Relaxed structures: CoNi3Si8

One point defect at a time was put into CoNi3Si8: Si vacancy; Ni vacancy; Si-on-Ni antisite. The perfect cell has 24 atoms. Its lattice was held, and the atoms relaxed.

CoNi3Si8 (Pm-3m), relaxed in PBE (VASP):
{"group": "Pm-3m", "cell": {"a": 5.407}, "sites": [["Co", "1a", 0, 0, 0], ["Ni", "3c", 0, 0.5, 0.5], ["Si", "8g", 0.248, 0.248, 0.248]]}

A neutral Si vacancy in CoNi3Si8 (Pm-3m), 24-atom cell, relaxed in PBE (VASP):
{"group": "R3m", "cell": {"a": 7.647, "c": 18.731}, "sites": [["Co", "3a", 0, 0, 0.0047], ["Co", "3a", 0, 0, 0.4995], ["Ni", "9b", 0.0013, 0.5006, 0.9995], ["Ni", "9b", 0.1679, 0.3357, 0.8329], ["Si", "3a", 0, 0, 0.1252], ["Si", "3a", 0, 0, 0.3757], ["Si", "3a", 0, 0, 0.6232], ["Si", "9b", 0.0099, 0.505, 0.6242], ["Si", "9b", 0.1671, 0.3341, 0.4594], ["Si", "9b", 0.1671, 0.3341, 0.7081], ["Si", "9b", 0.1682, 0.3363, 0.2077]]}

A neutral Si vacancy in CoNi3Si8 (Pm-3m), 24-atom cell, relaxed in LDA (CP2K):
{"group": "R3m", "cell": {"a": 7.506, "c": 18.385}, "sites": [["Co", "3a", 0, 0, 0.0044], ["Co", "3a", 0, 0, 0.4997], ["Ni", "9b", 0.0012, 0.5006, 0.9996], ["Ni", "9b", 0.1684, 0.3369, 0.8328], ["Si", "3a", 0, 0, 0.1249], ["Si", "3a", 0, 0, 0.3756], ["Si", "3a", 0, 0, 0.6235], ["Si", "9b", 0.0102, 0.5051, 0.6238], ["Si", "9b", 0.1668, 0.3337, 0.7081], ["Si", "9b", 0.1679, 0.3358, 0.4598], ["Si", "9b", 0.1681, 0.3362, 0.2079]]}

A neutral Ni vacancy in CoNi3Si8 (Pm-3m), 24-atom cell, relaxed in PBE (VASP):
{"group": "I4/mmm", "cell": {"a": 7.647, "c": 10.814}, "sites": [["Co", "4c", 0, 0.5, 0], ["Ni", "2b", 0, 0, 0.5], ["Ni", "8f", 0.25, 0.25, 0.25], ["Si", "16n", 0, 0.2425, 0.1202], ["Si", "16n", 0, 0.2519, 0.3758]]}

A neutral Ni vacancy in CoNi3Si8 (Pm-3m), 24-atom cell, relaxed in LDA (CP2K):
{"group": "I4/mmm", "cell": {"a": 7.506, "c": 10.615}, "sites": [["Co", "4c", 0, 0.5, 0], ["Ni", "2b", 0, 0, 0.5], ["Ni", "8f", 0.25, 0.25, 0.25], ["Si", "16n", 0, 0.243, 0.1206], ["Si", "16n", 0, 0.2518, 0.3757]]}

A neutral Si-on-Ni antisite in CoNi3Si8 (Pm-3m), 24-atom cell, relaxed in PBE (VASP):
{"group": "I4/mmm", "cell": {"a": 7.647, "c": 10.814}, "sites": [["Co", "4c", 0, 0.5, 0], ["Ni", "2b", 0, 0, 0.5], ["Ni", "8f", 0.25, 0.25, 0.25], ["Si", "2a", 0, 0, 0], ["Si", "16n", 0, 0.2502, 0.3768], ["Si", "16n", 0, 0.2609, 0.1283]]}

A neutral Si-on-Ni antisite in CoNi3Si8 (Pm-3m), 24-atom cell, relaxed in LDA (CP2K):
{"group": "I4/mmm", "cell": {"a": 7.506, "c": 10.615}, "sites": [["Co", "4c", 0, 0.5, 0], ["Ni", "2b", 0, 0, 0.5], ["Ni", "8f", 0.25, 0.25, 0.25], ["Si", "2a", 0, 0, 0], ["Si", "16n", 0, 0.2499, 0.3767], ["Si", "16n", 0, 0.2607, 0.1285]]}
